Computed properties of WSe3 (Imma)

WSe3 was derived from WO3 (Pnma) by replacing O by Se.

How was it computed?
The geometry is from PBEsol (VASP, 520 eV cutoff) under symmetry constraints. Values from the machine-learned potential PET-OMAD-S follow a separate relaxation.

Computing times, on virtual CPUs of a shared server
Method | k-points | One run
PBEsol (VASP) | 8×8×8 | 4.1 min on 2 CPUs
r2SCAN (VASP) | 8×8×8 | 4.5 min on 6 CPUs
PET-OMAD-S | n/a | under 1 s on 1 CPU
One run is the wall time to compute the 8-atom cell from scratch, at fixed geometry with those k-points, plus any analysis of its bands, orbitals and charges, which differs between methods.

An atom moved by 0.9 Å as the cell relaxed, so its bonds may not be those that it was built with. The density of states is a broadened average over interpolated bands, and can be 20% or more from the value at the Fermi level itself.

Where are the atoms?
The crystal is orthorhombic, Imma (No. 74), with a = 7.014 Å, b = 8.705 Å, c = 5.890 Å. Its sites are Se 8g (1/4, 0.103, 1/4), 4e (0, 3/4, 0.207); W 4a (0, 0, 0).

What is known of its stability?
At 0 K, PET-OMAD-S finds it unstable, with imaginary vibration at the zone centre (down to 41i cm⁻¹).

What does the calculation predict?
Property | Method and value
Formation energy (eV/atom) | PBEsol gives −0.076
Volume per atom (Å³) | PBEsol gives 22.47, PET-OMAD-S gives 22.25
Density of states at E_F (states/eV per atom) | PBEsol gives 0.54

It has no band gap in PBEsol, and the states at the Fermi level are mainly W d and Se p.